Orthorhombic Cr4GaAlB4 from first principles

Cr4GaAlB4 was built from Mn4GaAlB4 (Cmmm; itself made from Mn2AlB2 by substitution) by replacing Mn by Cr.

VASP relaxed the cell in PBEsol, with PBE PAW potentials (B, Al, Cr_pv, Ga_d), a 520 eV cutoff, Gaussian smearing of 0.1 eV. A copy was also relaxed with the machine-learned potential MACE-MPA-0.

Computing times, on virtual CPUs of a shared server
Method | k-points | One run
PBEsol (VASP) | 11×6×11 | 2.6 min on 2 CPUs
MACE-MPA-0 | n/a | under 1 s on 1 CPU
One run is the wall time to compute the 10-atom cell from scratch, at fixed geometry with those k-points, plus any analysis of its bands, orbitals and charges, which differs between methods.

The density of states is a broadened average over interpolated bands, and can be 20% or more from the value at the Fermi level itself. The properties listed below are for a state with no moment on Cr.

data_Cr4GaAlB4
_symmetry_space_group_name_H-M 'Cmmm'
_symmetry_Int_Tables_number 65
_cell_length_a 2.907
_cell_length_b 10.943
_cell_length_c 5.825
_cell_angle_alpha 90
_cell_angle_beta 90
_cell_angle_gamma 90
loop_
_atom_site_label
_atom_site_fract_x
_atom_site_fract_y
_atom_site_fract_z
B1 0 0.2054 0
B2 0 0.2068 0.5
Al1 0 0 0
Cr1 0 0.3522 0.2497
Ga1 0 0 0.5

Property | PBEsol | MACE-MPA-0
Formation energy (eV/atom) | −0.442 | −0.398
Volume per atom (Å³) | 9.26 | 9.54
Bulk modulus (GPa) | n/a | 221
Density of states at E_F (states/eV per atom) | 0.56 | n/a

It has no band gap in PBEsol, and the states at the Fermi level are mainly Cr d.

At 0 K, MACE-MPA-0 finds no imaginary vibration in a supercell of 20 atoms.